Relaxed structures: Sr2FeMoO6

In Sr2FeMoO6, one Mo atom in 4 was replaced by V or Nb. All runs used one cell of 40 atoms, in which the atoms and the lattice relaxed.

V substituting for Mo in Sr2FeMoO6 (I4/m), 1 in 4, spin-polarized, relaxed in r2SCAN:
{"group": "I4/m", "cell": {"a": 7.827, "c": 15.792}, "sites": [["Fe", "4c", 0, 0.5, 0], ["Fe", "4e", 0, 0, 0.2491], ["Mo", "2b", 0, 0, 0.5], ["Mo", "4d", 0, 0.5, 0.25], ["O", "4e", 0, 0, 0.122], ["O", "4e", 0, 0, 0.3778], ["O", "8g", 0, 0.5, 0.1279], ["O", "8h", 0.0126, 0.7568, 0], ["O", "8h", 0.0147, 0.7548, 0.5], ["O", "16i", 0.0357, 0.2563, 0.2502], ["Sr", "16i", 0.2441, 0.7554, 0.1212], ["V", "2a", 0, 0, 0]]}

V substituting for Mo in Sr2FeMoO6 (I4/m), 1 in 4, spin-polarized, relaxed in PBEsol:
{"group": "I4/m", "cell": {"a": 7.777, "c": 15.753}, "sites": [["Fe", "4c", 0, 0.5, 0], ["Fe", "4e", 0, 0, 0.2493], ["Mo", "2b", 0, 0, 0.5], ["Mo", "4d", 0, 0.5, 0.25], ["O", "4e", 0, 0, 0.1213], ["O", "4e", 0, 0, 0.3779], ["O", "8g", 0, 0.5, 0.1279], ["O", "8h", 0.0209, 0.7576, 0], ["O", "8h", 0.0245, 0.7546, 0.5], ["O", "16i", 0.0413, 0.256, 0.2501], ["Sr", "16i", 0.2443, 0.7554, 0.1214], ["V", "2a", 0, 0, 0]]}

Nb substituting for Mo in Sr2FeMoO6 (I4/m), 1 in 4, spin-polarized, relaxed in r2SCAN:
{"group": "I4/m", "cell": {"a": 7.874, "c": 15.908}, "sites": [["Fe", "4c", 0, 0.5, 0], ["Fe", "4e", 0, 0, 0.2511], ["Mo", "2b", 0, 0, 0.5], ["Mo", "4d", 0, 0.5, 0.25], ["Nb", "2a", 0, 0, 0], ["O", "4e", 0, 0, 0.1244], ["O", "4e", 0, 0, 0.3776], ["O", "8g", 0, 0.5, 0.1283], ["O", "8h", 0.0344, 0.7567, 0.5], ["O", "8h", 0.035, 0.7509, 0], ["O", "16i", 0.03, 0.2558, 0.2505], ["Sr", "16i", 0.2496, 0.2496, 0.1252]]}

Nb substituting for Mo in Sr2FeMoO6 (I4/m), 1 in 4, spin-polarized, relaxed in PBEsol:
{"group": "I4/m", "cell": {"a": 7.82, "c": 15.883}, "sites": [["Fe", "4c", 0, 0.5, 0], ["Fe", "4e", 0, 0, 0.2511], ["Mo", "2b", 0, 0, 0.5], ["Mo", "4d", 0, 0.5, 0.25], ["Nb", "2a", 0, 0, 0], ["O", "4e", 0, 0, 0.1246], ["O", "4e", 0, 0, 0.3782], ["O", "8g", 0, 0.5, 0.1285], ["O", "8h", 0.0399, 0.7568, 0.5], ["O", "8h", 0.04, 0.7506, 0], ["O", "16i", 0.0363, 0.256, 0.2508], ["Sr", "16i", 0.249, 0.2493, 0.1249]]}
